Relaxed structures: Au2NiSn

Shear strain was applied to Au2NiSn between [1-100] and [0001]. The strain is the decrease of the right angle between them, in hundredths of a radian. Indices refer to the conventional cell of the ordered crystal (R3m). Only the atoms relaxed in the strained cells.

Au2NiSn (R3m), relaxed in HISS (our DFT code):
{"group": "R3m", "cell": {"a": 4.356, "c": 13.192}, "sites": [["Au", "3a", 0, 0, 0.0014], ["Au", "3a", 0, 0, 0.7871], ["Ni", "3a", 0, 0, 0.4042], ["Sn", "3a", 0, 0, 0.2167]]}

Au2NiSn (R3m), +1.8% shear strain between [1-100] and [0001], relaxed in r2SCAN (our DFT code):
{"group": "Cm", "cell": {"a": 7.441, "b": 4.296, "c": 5.183, "beta": 117.55}, "sites": [["Au", "2a", 0.2112, 0, 0.6314], ["Au", "2a", 0.4965, 0.5, 0.9945], ["Ni", "2a", 0.0991, 0.5, 0.7979], ["Sn", "2a", 0.2838, 0.5, 0.3483]]}

Au2NiSn (R3m), +1.8% shear strain between [1-100] and [0001], relaxed in PBEsol (VASP):
{"group": "Cm", "cell": {"a": 7.424, "b": 4.286, "c": 5.105, "beta": 117.96}, "sites": [["Au", "2a", 0.2135, 0, 0.6383], ["Au", "2a", 0.4973, 0.5, 0.9963], ["Ni", "2a", 0.0963, 0.5, 0.7894], ["Sn", "2a", 0.2836, 0.5, 0.3482]]}

Au2NiSn (R3m), +1.8% shear strain between [1-100] and [0001], relaxed in HSE06 (our DFT code):
{"group": "Cm", "cell": {"a": 7.545, "b": 4.356, "c": 5.069, "beta": 118.71}, "sites": [["Au", "2a", 0.2134, 0, 0.6379], ["Au", "2a", 0.4969, 0.5, 0.9955], ["Ni", "2a", 0.0962, 0.5, 0.7888], ["Sn", "2a", 0.2842, 0.5, 0.3499]]}

Au2NiSn (R3m), +1.8% shear strain between [1-100] and [0001], relaxed in HISS (our DFT code):
{"group": "Cm", "cell": {"a": 7.544, "b": 4.355, "c": 5.027, "beta": 118.98}, "sites": [["Au", "2a", 0.2137, 0, 0.6387], ["Au", "2a", 0.4969, 0.5, 0.9958], ["Ni", "2a", 0.0959, 0.5, 0.7876], ["Sn", "2a", 0.2842, 0.5, 0.35]]}

Au2NiSn (R3m), +3.6% shear strain between [1-100] and [0001], relaxed in r2SCAN (our DFT code):
{"group": "Cm", "cell": {"a": 7.442, "b": 4.296, "c": 5.144, "beta": 116.75}, "sites": [["Au", "2a", 0.212, 0, 0.6314], ["Au", "2a", 0.4951, 0.5, 0.9943], ["Ni", "2a", 0.099, 0.5, 0.798], ["Sn", "2a", 0.2846, 0.5, 0.3484]]}

Au2NiSn (R3m), +3.6% shear strain between [1-100] and [0001], relaxed in PBEsol (VASP):
{"group": "Cm", "cell": {"a": 7.425, "b": 4.286, "c": 5.066, "beta": 117.16}, "sites": [["Au", "2a", 0.2143, 0, 0.6383], ["Au", "2a", 0.496, 0.5, 0.9962], ["Ni", "2a", 0.0963, 0.5, 0.7893], ["Sn", "2a", 0.2842, 0.5, 0.3483]]}

Au2NiSn (R3m), +3.6% shear strain between [1-100] and [0001], relaxed in HSE06 (our DFT code):
{"group": "Cm", "cell": {"a": 7.546, "b": 4.356, "c": 5.03, "beta": 117.92}, "sites": [["Au", "2a", 0.2142, 0, 0.638], ["Au", "2a", 0.4955, 0.5, 0.9954], ["Ni", "2a", 0.0963, 0.5, 0.7887], ["Sn", "2a", 0.2848, 0.5, 0.3499]]}

Au2NiSn (R3m), +3.6% shear strain between [1-100] and [0001], relaxed in HISS (our DFT code):
{"group": "Cm", "cell": {"a": 7.545, "b": 4.355, "c": 4.987, "beta": 118.2}, "sites": [["Au", "2a", 0.2145, 0, 0.6387], ["Au", "2a", 0.4954, 0.5, 0.9958], ["Ni", "2a", 0.0961, 0.5, 0.7875], ["Sn", "2a", 0.2846, 0.5, 0.35]]}

Au2NiSn (R3m), +5.4% shear strain between [1-100] and [0001], relaxed in r2SCAN (our DFT code):
{"group": "Cm", "cell": {"a": 7.444, "b": 4.296, "c": 5.105, "beta": 115.94}, "sites": [["Au", "2a", 0.2128, 0, 0.6315], ["Au", "2a", 0.4938, 0.5, 0.9941], ["Ni", "2a", 0.099, 0.5, 0.798], ["Sn", "2a", 0.2851, 0.5, 0.3485]]}

Au2NiSn (R3m), +5.4% shear strain between [1-100] and [0001], relaxed in PBEsol (VASP):
{"group": "Cm", "cell": {"a": 7.427, "b": 4.286, "c": 5.027, "beta": 116.36}, "sites": [["Au", "2a", 0.2152, 0, 0.6385], ["Au", "2a", 0.4948, 0.5, 0.996], ["Ni", "2a", 0.0963, 0.5, 0.7892], ["Sn", "2a", 0.2845, 0.5, 0.3483]]}

Au2NiSn (R3m), +5.4% shear strain between [1-100] and [0001], relaxed in HSE06 (our DFT code):
{"group": "Cm", "cell": {"a": 7.547, "b": 4.356, "c": 4.991, "beta": 117.12}, "sites": [["Au", "2a", 0.215, 0, 0.6384], ["Au", "2a", 0.4943, 0.5, 0.9955], ["Ni", "2a", 0.0964, 0.5, 0.7884], ["Sn", "2a", 0.285, 0.5, 0.3498]]}

Au2NiSn (R3m), +5.4% shear strain between [1-100] and [0001], relaxed in HISS (our DFT code):
{"group": "Cm", "cell": {"a": 7.546, "b": 4.355, "c": 4.948, "beta": 117.41}, "sites": [["Au", "2a", 0.2154, 0, 0.6389], ["Au", "2a", 0.4941, 0.5, 0.9957], ["Ni", "2a", 0.0963, 0.5, 0.7874], ["Sn", "2a", 0.2849, 0.5, 0.3501]]}
